Ba3Sr2CdO6 (C2)

This crystal was derived from Sr5CaO6 (C2/m) by replacing 60% of the Sr by Ba in an ordered pattern, then replacing Ca by Cd.

Method
VASP relaxed the cell in HSE06, with PBE PAW potentials (O, Sr_sv, Cd, Ba_sv_GW), a 520 eV cutoff, Gaussian smearing of 0.02 eV, 25% exact exchange screened at 0.2 1/Å, and energies, forces and stresses corrected to twice the k-points along each axis by r2SCAN's change. A copy was also relaxed with r2SCAN (VASP) and the machine-learned potential MACE-MPA-0+D3(BJ).

Computing times, on virtual CPUs of a shared AMD EPYC server
Method | k-points | One run
HSE06 (VASP) | 2×2×2 | 6 min on 8 CPUs
r2SCAN (VASP) | 5×5×4 | 3.7 min on 12 CPUs
mBJ (VASP) | 5×5×4 | 12 min on 2 CPUs
MACE-MPA-0+D3(BJ) | n/a | under 1 s on 1 CPU
One run is the wall time to compute the 12-atom cell from scratch, at fixed geometry with those k-points, plus any analysis of its bands, orbitals and charges, which differs between methods. Semilocal runs correct the energies, forces and stresses of HSE06 (VASP) for a coarse k-mesh, and a single run's time leaves them out.

The HSE06 k-mesh is coarse, which can put its gap about 0.1 eV off.

Properties
Property | HSE06 | r2SCAN | MACE-MPA-0+D3(BJ)
Band gap (eV) | 3.80 | 2.86 | n/a
Formation energy (eV/atom) | −2.374 | −2.574 | −2.521
Volume per atom (Å³) | 18.64 | 18.69 | 18.71
Bulk modulus (GPa) | n/a | n/a | 70

In HSE06 the gap is indirect; the valence edge is mainly O p.

Stability
At 0 K, MACE-MPA-0+D3(BJ) finds no imaginary vibration at the zone centre.

Structure
The crystal is monoclinic (C2). Its primitive cell in extended XYZ format, in Å:
12
Lattice="-1.0131 3.0586 -5.7028 -1.0131 3.0586 5.7028 6.3759 0.1066 0" pbc="T T T"
O 4.056 1.738 -0.044
O 0.294 4.486 -0.044
O 3.322 4.859 -2.042
O 1.091 1.679 1.851
O 1.028 1.365 -2.042
O 3.259 4.545 1.851
Cd 2.175 3.112 0.369
Ba -1.013 3.059 5.647
Ba -1.013 3.059 -1.834
Ba 2.175 3.112 -3.701
Sr -1.013 3.059 1.869
Sr 2.175 3.112 3.823